Crystal record: Cd2HgO3 (Cc)

Cd2HgO3 was derived from HgO (C2/c) by replacing 66.7% of the Hg by Cd in an ordered pattern.

Method
VASP relaxed the cell in r2SCAN+D3(BJ), with PBE PAW potentials (O, Cd, Hg), a 520 eV cutoff, Gaussian smearing of 0.02 eV. That geometry also served for the hybrid HSE06+D3(BJ) (VASP). A copy was also relaxed with rev-vdW-DF2 (VASP).

Computing times, on virtual CPUs of a shared Intel Xeon server
Method | k-points | One run
r2SCAN+D3(BJ) (VASP) | 5×5×5 | not given
r2SCAN+D3(BJ) (GPAW) | 5×5×5 | 7.4 min on 8 CPUs
rev-vdW-DF2 (VASP) | 5×5×5 | not given
r2SCAN+D4 (VASP) | 5×5×5 | not given
HLE17 (VASP) | 5×5×5 | not given
HSE06+D3(BJ) (VASP) | 3×3×3 | not given
HSEsol (VASP) | 3×3×3 | not given
One run is the wall time to compute the 12-atom cell from scratch, at fixed geometry with those k-points, plus any analysis of its bands, orbitals and charges, which differs between methods.

Spin-orbit coupling is left out of the properties listed below, though the crystal holds Hg.

Structure
The crystal is monoclinic, Cc (No. 9), with a = 5.999 Å, b = 10.034 Å, c = 6.009 Å, β = 113.1°. Its sites are O 4a (0.126, 0.1059, 0.755), 4a (0.172, 0.5708, 0.206), 4a (0.191, 0.2259, 0.293); Hg 4a (0.427, 0.0796, 0.507); Cd 4a (0.426, 0.5816, 0.002), 4a (0.408, 0.2470, 0.987). Cd has 6 O at 2.20 to 2.64 Å; Hg has 6 O at 2.10 to 2.76 Å.

Properties
Property | r2SCAN+D3(BJ) | HSE06+D3(BJ) | rev-vdW-DF2
Band gap (eV) | 0.77 | 1.30 | 0.61
Formation energy (eV/atom) | −0.968 | n/a | −0.894
Volume per atom (Å³) | 13.87 | n/a | 14.26
Harmonic-mean electron mass (m_e) | 1.668 | n/a | 1.855

In r2SCAN+D3(BJ) the gap is indirect; the valence edge is mainly O p; the conduction edge is mainly O p and Hg d.

Stability
At 0 K, the machine-learned potential SevenNet-0+D3(BJ) finds no imaginary vibration at the zone centre. Its r2SCAN+D3(BJ) energy of mixing from HgO and CdO in the C2/c structure is +29 meV/atom.